Relaxed structures: Pt2Pd2GeSi3

A uniaxial stress strained Pt2Pd2GeSi3 along [100]. Positive strain is tensile. Indices refer to the conventional cell of the ordered crystal (Pm). The atoms and the rest of the lattice relaxed, so that the only stress is the imposed one.

Pt2Pd2GeSi3 (Pm), -1.2% uniaxial strain along [100], relaxed in r2SCAN (VASP):
{"group": "Pm", "cell": {"a": 5.559, "b": 3.602, "c": 6.082, "beta": 90.27}, "sites": [["Ge", "1b", 0.3227, 0.5, 0.9181], ["Pd", "1a", 0.9967, 0, 0.8056], ["Pd", "1b", 0.5002, 0.5, 0.3083], ["Pt", "1a", 0.5065, 0, 0.6821], ["Pt", "1b", 0.9955, 0.5, 0.2026], ["Si", "1a", 0.1775, 0, 0.4215], ["Si", "1a", 0.6858, 0, 0.0814], ["Si", "1b", 0.8151, 0.5, 0.5805]]}

Pt2Pd2GeSi3 (Pm), -1.2% uniaxial strain along [100], relaxed in PBEsol (VASP):
{"group": "Pm", "cell": {"a": 5.525, "b": 3.599, "c": 6.029, "beta": 90.25}, "sites": [["Ge", "1b", 0.3234, 0.5, 0.9161], ["Pd", "1a", 0.9992, 0, 0.8075], ["Pd", "1b", 0.4972, 0.5, 0.3104], ["Pt", "1a", 0.5092, 0, 0.6807], ["Pt", "1b", 0.9926, 0.5, 0.1997], ["Si", "1a", 0.1772, 0, 0.4192], ["Si", "1a", 0.6842, 0, 0.0837], ["Si", "1b", 0.817, 0.5, 0.5826]]}

Pt2Pd2GeSi3 (Pm), -2.4% uniaxial strain along [100], relaxed in r2SCAN (VASP):
{"group": "Pm", "cell": {"a": 5.491, "b": 3.618, "c": 6.101, "beta": 90.22}, "sites": [["Ge", "1b", 0.3239, 0.5, 0.9178], ["Pd", "1a", 0.9976, 0, 0.8056], ["Pd", "1b", 0.4991, 0.5, 0.3091], ["Pt", "1a", 0.5065, 0, 0.6818], ["Pt", "1b", 0.9948, 0.5, 0.2019], ["Si", "1a", 0.1767, 0, 0.4206], ["Si", "1a", 0.6856, 0, 0.0822], ["Si", "1b", 0.8158, 0.5, 0.581]]}

Pt2Pd2GeSi3 (Pm), -2.4% uniaxial strain along [100], relaxed in PBEsol (VASP):
{"group": "Pm", "cell": {"a": 5.458, "b": 3.618, "c": 6.045, "beta": 90.21}, "sites": [["Ge", "1b", 0.3246, 0.5, 0.9155], ["Pd", "1a", 0.9998, 0, 0.8078], ["Pd", "1b", 0.4964, 0.5, 0.3111], ["Pt", "1a", 0.509, 0, 0.6803], ["Pt", "1b", 0.9922, 0.5, 0.1991], ["Si", "1a", 0.1763, 0, 0.4181], ["Si", "1a", 0.6838, 0, 0.0848], ["Si", "1b", 0.8178, 0.5, 0.5833]]}

Pt2Pd2GeSi3 (Pm), -3.6% uniaxial strain along [100], relaxed in r2SCAN (VASP):
{"group": "Pm", "cell": {"a": 5.424, "b": 3.635, "c": 6.121, "beta": 90.19}, "sites": [["Ge", "1b", 0.3249, 0.5, 0.9174], ["Pd", "1a", 0.9984, 0, 0.8057], ["Pd", "1b", 0.498, 0.5, 0.3098], ["Pt", "1a", 0.5066, 0, 0.6815], ["Pt", "1b", 0.9941, 0.5, 0.2014], ["Si", "1a", 0.176, 0, 0.4197], ["Si", "1a", 0.6855, 0, 0.083], ["Si", "1b", 0.8164, 0.5, 0.5815]]}

Pt2Pd2GeSi3 (Pm), -3.6% uniaxial strain along [100], relaxed in PBEsol (VASP):
{"group": "Pm", "cell": {"a": 5.391, "b": 3.637, "c": 6.062, "beta": 90.18}, "sites": [["Ge", "1b", 0.3258, 0.5, 0.9148], ["Pd", "1a", 0.0004, 0, 0.808], ["Pd", "1b", 0.4956, 0.5, 0.3118], ["Pt", "1a", 0.5089, 0, 0.6799], ["Pt", "1b", 0.9919, 0.5, 0.1986], ["Si", "1a", 0.1754, 0, 0.417], ["Si", "1a", 0.6835, 0, 0.0858], ["Si", "1b", 0.8186, 0.5, 0.5841]]}

Pt2Pd2GeSi3 (Pm), -3.6% uniaxial strain along [100], other dimensions held, relaxed in r2SCAN (VASP):
{"group": "Pm", "cell": {"a": 5.424, "b": 3.583, "c": 6.066, "beta": 90.3}, "sites": [["Ge", "1b", 0.326, 0.5, 0.9185], ["Pd", "1a", 0.9997, 0, 0.8071], ["Pd", "1b", 0.497, 0.5, 0.3106], ["Pt", "1a", 0.5083, 0, 0.6812], ["Pt", "1b", 0.9927, 0.5, 0.1995], ["Si", "1a", 0.1746, 0, 0.421], ["Si", "1a", 0.6828, 0, 0.0816], ["Si", "1b", 0.8189, 0.5, 0.5805]]}

Pt2Pd2GeSi3 (Pm), -3.6% uniaxial strain along [100], other dimensions held, relaxed in PBEsol (VASP):
{"group": "Pm", "cell": {"a": 5.391, "b": 3.577, "c": 6.015, "beta": 90.28}, "sites": [["Ge", "1b", 0.3267, 0.5, 0.9165], ["Pd", "1a", 0.0017, 0, 0.8092], ["Pd", "1b", 0.4945, 0.5, 0.3125], ["Pt", "1a", 0.5106, 0, 0.6796], ["Pt", "1b", 0.9904, 0.5, 0.1968], ["Si", "1a", 0.1741, 0, 0.4189], ["Si", "1a", 0.681, 0, 0.0839], ["Si", "1b", 0.8209, 0.5, 0.5826]]}
